Crystal record: K2NiInF7 (Ima2)

The starting structure is that of Na2MgAlF7 (Ima2), with Mg replaced by Ni, Al replaced by In, and Na replaced by K.

VASP relaxed the atoms and the lattice in PBE+U, with PBE PAW potentials (F, K_sv, Ni_pv, In_d), a 520 eV cutoff, Gaussian smearing of 0.05 eV, U = 6.2 eV on Ni d and 4×4×4 k-points along the computed cell's own vectors. r2SCAN was run once at that geometry, with no U, from the same starting spins. The spins are collinear and spin–orbit coupling is left out, so no moment has an orbital part. An atom's moment is the part within a sphere round it, so the atoms' moments needn't add up to the cell's. In a test, such moments on V to Ni lay typically 0.2 to 0.4 μB from measured ordered moments. In a test, a search of spin orders like the one below ended with antiparallel spins for three in four known antiferromagnets, and with parallel ones for seven in eight ferromagnets.

Computing times, on virtual CPUs of a shared server
Method | k-points | Work | Runs | Total CPU time
PBE+U (VASP) | 4×4×4 | 1 cell of 22 atoms, relaxed | 7 | 8.3 h
r2SCAN (VASP) | 4×4×4 | 1 cell of 22 atoms, fixed geometry | 1 | 2.9 h
A total includes any relaxation, mostly from another method's geometry, and further runs for band edges, spin states, other properties or references, whose cells and meshes can differ.

The relaxed crystal lies within 0.1 Å of the higher symmetry Imma. In a test of crystals so near a higher symmetry, about one in twenty had stopped over 1 meV per atom short of its minimum. The PBE+U formation energy is against the pure elements, each relaxed by the same method but with no U on Ni. It includes the fitted corrections of Wang et al. (2021) that the Materials Project uses: −0.462 eV for each F and −2.541 eV for each Ni. In a test on known compounds, such values lay typically 0.05 eV per atom from measured enthalpies, and over 0.18 in one case of ten. It doesn't show whether the crystal is stable against other compounds.

The crystal is orthorhombic (Ima2). Its 22-atom cell in JSON:
{"lattice_angstrom": [[-5.4867, 4.1115, 3.8907], [5.4867, -4.1115, 3.8907], [5.4867, 4.1115, -3.8907]], "species": ["F", "F", "F", "F", "F", "F", "F", "F", "F", "F", "F", "F", "F", "F", "K", "K", "K", "K", "Ni", "Ni", "In", "In"], "fractional": [[0.5374, 0.9929, 0.3055], [0.6874, 0.2319, 0.6945], [0.6874, 0.4929, 0.9555], [0.5374, 0.7319, 0.0445], [0.1351, 0.5907, 0.3054], [0.2853, 0.8296, 0.6946], [0.2853, 0.0907, 0.9557], [0.1351, 0.3296, 0.0443], [0.0861, 0.6612, 0.9249], [0.7363, 0.1612, 0.0751], [0.6307, 0.5058, 0.3137], [0.1922, 0.317, 0.6863], [0.1922, 0.0058, 0.3751], [0.6307, 0.817, 0.6249], [0.9097, 0.9117, 0.498], [0.4137, 0.4117, 0.502], [0.9116, 0.9116, 0.0], [0.9116, 0.4116, 0.5], [0.9112, 0.4112, 0.0001], [0.4111, 0.9112, 0.9999], [0.4112, 0.4112, 0.0], [0.4112, 0.9112, 0.5]]}

Spin moments in μB, in the same order of atoms:
PBE+U: −0.02 0.02 0.02 −0.02 0.02 −0.02 −0.02 0.02 0.00 0.00 0.00 0.00 0.00 0.00 0.00 0.00 0.00 0.00 1.84 −1.84 0.00 0.00
r2SCAN: −0.03 0.03 0.03 −0.03 0.03 −0.03 −0.03 0.03 0.00 0.00 0.00 0.00 0.00 0.00 0.00 0.00 0.00 0.00 1.77 −1.77 0.00 0.00

Property | Method and value
Net spin moment of the 22-atom cell | PBE+U gives 0.00 μB, r2SCAN gives 0.00 μB
Formation energy | PBE+U gives −2.840 eV/atom
Volume | PBE+U gives 15.96 Å³ per atom

In PBE+U the state given has antiparallel spins that cancel, and a gap at the computed k-points. Its spins started with sizes of 3 μB on Ni. The crystal was first relaxed from a start with parallel spins, and one other pattern of signs was then tried at that geometry. That lay 8 meV per atom of Ni below the first state, so it was relaxed in its turn and is the one given. The first had parallel spins, with a net moment of 4.00 μB for this cell. So small a difference leaves the true order open. The relaxation kept the symmetry of the atoms and their starting spins. Any distortions of under 0.02 Å were then averaged out.